Relaxed structures: Pd3In

In Pd3In, every Pd atom was replaced by Ag, Pt or Au. Each began in the structure of Pd3In, and the atoms and the lattice relaxed within its symmetry.

Ag3In (P63/mmc), relaxed in r2SCAN+rVV10:
{"group": "P6_3/mmc", "cell": {"a": 5.893, "c": 4.779}, "sites": [["Ag", "6h", 0.1649, 0.3297, 0.75], ["In", "2c", "1/3", "2/3", 0.25]]}

Au3In (P63/mmc), relaxed in r2SCAN:
{"group": "P6_3/mmc", "cell": {"a": 5.95, "c": 4.793}, "sites": [["Au", "6h", 0.1664, 0.3328, 0.75], ["In", "2c", "1/3", "2/3", 0.25]]}

Au3In (P63/mmc), relaxed in PBEsol:
{"group": "P6_3/mmc", "cell": {"a": 5.89, "c": 4.765}, "sites": [["Au", "6h", 0.1661, 0.3322, 0.75], ["In", "2c", "1/3", "2/3", 0.25]]}

Au3In (P63/mmc), relaxed in r2SCAN+rVV10:
{"group": "P6_3/mmc", "cell": {"a": 5.906, "c": 4.778}, "sites": [["Au", "6h", 0.1664, 0.3329, 0.75], ["In", "2c", "1/3", "2/3", 0.25]]}

Ag3In (P63/mmc), held on the lattice of Pd3In, relaxed in r2SCAN:
{"group": "P6_3/mmc", "cell": {"a": 5.691, "c": 4.566}, "sites": [["Ag", "6h", 0.1654, 0.3309, 0.75], ["In", "2c", "1/3", "2/3", 0.25]]}

Ag3In (P63/mmc), held on the lattice of Pd3In, relaxed in PBEsol:
{"group": "P6_3/mmc", "cell": {"a": 5.649, "c": 4.536}, "sites": [["Ag", "6h", 0.1654, 0.3309, 0.75], ["In", "2c", "1/3", "2/3", 0.25]]}

Ag3In (P63/mmc), held on the lattice of Pd3In, relaxed in r2SCAN+rVV10:
{"group": "P6_3/mmc", "cell": {"a": 5.663, "c": 4.547}, "sites": [["Ag", "6h", 0.1655, 0.3309, 0.75], ["In", "2c", "1/3", "2/3", 0.25]]}
